Relaxed structures: CaPd2Ag4

One point defect at a time was put into CaPd2Ag4: Ag vacancy; Pd-on-Ag antisite. The perfect cell has 28 atoms. Its lattice was held, and the atoms relaxed.

CaPd2Ag4 (I4/mmm), relaxed in PBEsol:
{"group": "I4/mmm", "cell": {"a": 6.851, "c": 5.354}, "sites": [["Ag", "8h", 0.1992, 0.1992, 0.5], ["Ca", "2a", 0, 0, 0], ["Pd", "4d", 0, 0.5, 0.25]]}

A neutral Ag vacancy in CaPd2Ag4 (I4/mmm), 28-atom cell, relaxed in r2SCAN:
{"group": "Imm2", "cell": {"a": 9.781, "b": 10.826, "c": 9.781}, "sites": [["Ag", "2a", 0, 0, 0.2812], ["Ag", "2b", 0, 0.5, 0.3145], ["Ag", "2b", 0, 0.5, 0.6924], ["Ag", "4c", 0.1806, 0, 0.5126], ["Ag", "4c", 0.2146, 0.5, 0.5083], ["Ag", "4d", 0, 0.2484, 0.2007], ["Ag", "4d", 0, 0.2621, 0.8021], ["Ag", "8e", 0.1983, 0.25, 0.0053], ["Ca", "2a", 0, 0, 0.8775], ["Ca", "2b", 0, 0.5, 0.005], ["Ca", "4d", 0, 0.2487, 0.5007], ["Pd", "8e", 0.2488, 0.3742, 0.2549], ["Pd", "8e", 0.2498, 0.3755, 0.7601]]}

A neutral Ag vacancy in CaPd2Ag4 (I4/mmm), 28-atom cell, relaxed in PBEsol:
{"group": "Imm2", "cell": {"a": 9.689, "b": 10.709, "c": 9.689}, "sites": [["Ag", "2a", 0, 0, 0.2799], ["Ag", "2b", 0, 0.5, 0.3118], ["Ag", "2b", 0, 0.5, 0.6948], ["Ag", "4c", 0.1811, 0, 0.5115], ["Ag", "4c", 0.2115, 0.5, 0.5076], ["Ag", "4d", 0, 0.2491, 0.2003], ["Ag", "4d", 0, 0.2592, 0.8009], ["Ag", "8e", 0.199, 0.2506, 0.0048], ["Ca", "2a", 0, 0, 0.8971], ["Ca", "2b", 0, 0.5, 0.0037], ["Ca", "4d", 0, 0.2493, 0.4998], ["Pd", "8e", 0.2492, 0.3746, 0.2549], ["Pd", "8e", 0.2498, 0.3753, 0.7587]]}

A neutral Pd-on-Ag antisite in CaPd2Ag4 (I4/mmm), 28-atom cell, relaxed in r2SCAN:
{"group": "Imm2", "cell": {"a": 9.781, "b": 10.826, "c": 9.781}, "sites": [["Ag", "2a", 0, 0, 0.2932], ["Ag", "2b", 0, 0.5, 0.3027], ["Ag", "2b", 0, 0.5, 0.6997], ["Ag", "4c", 0.196, 0, 0.5003], ["Ag", "4c", 0.1988, 0.5, 0.501], ["Ag", "4d", 0, 0.2491, 0.801], ["Ag", "4d", 0, 0.2508, 0.2008], ["Ag", "8e", 0.1988, 0.2497, 0.0007], ["Ca", "2a", 0, 0, 0.9841], ["Ca", "2b", 0, 0.5, 0.0012], ["Ca", "4d", 0, 0.2424, 0.5035], ["Pd", "2a", 0, 0, 0.6996], ["Pd", "8e", 0.249, 0.1245, 0.7496], ["Pd", "8e", 0.2494, 0.3748, 0.7512]]}

A neutral Pd-on-Ag antisite in CaPd2Ag4 (I4/mmm), 28-atom cell, relaxed in PBEsol:
{"group": "Imm2", "cell": {"a": 9.689, "b": 10.709, "c": 9.689}, "sites": [["Ag", "2a", 0, 0, 0.2939], ["Ag", "2b", 0, 0.5, 0.302], ["Ag", "2b", 0, 0.5, 0.6999], ["Ag", "4c", 0.196, 0, 0.5004], ["Ag", "4c", 0.1991, 0.5, 0.5007], ["Ag", "4d", 0, 0.249, 0.8005], ["Ag", "4d", 0, 0.2509, 0.2008], ["Ag", "8e", 0.1992, 0.2499, 0.0006], ["Ca", "2a", 0, 0, 0.9868], ["Ca", "2b", 0, 0.5, 0.0009], ["Ca", "4d", 0, 0.2434, 0.5029], ["Pd", "2a", 0, 0, 0.7011], ["Pd", "8e", 0.2487, 0.1245, 0.7496], ["Pd", "8e", 0.2496, 0.3748, 0.751]]}
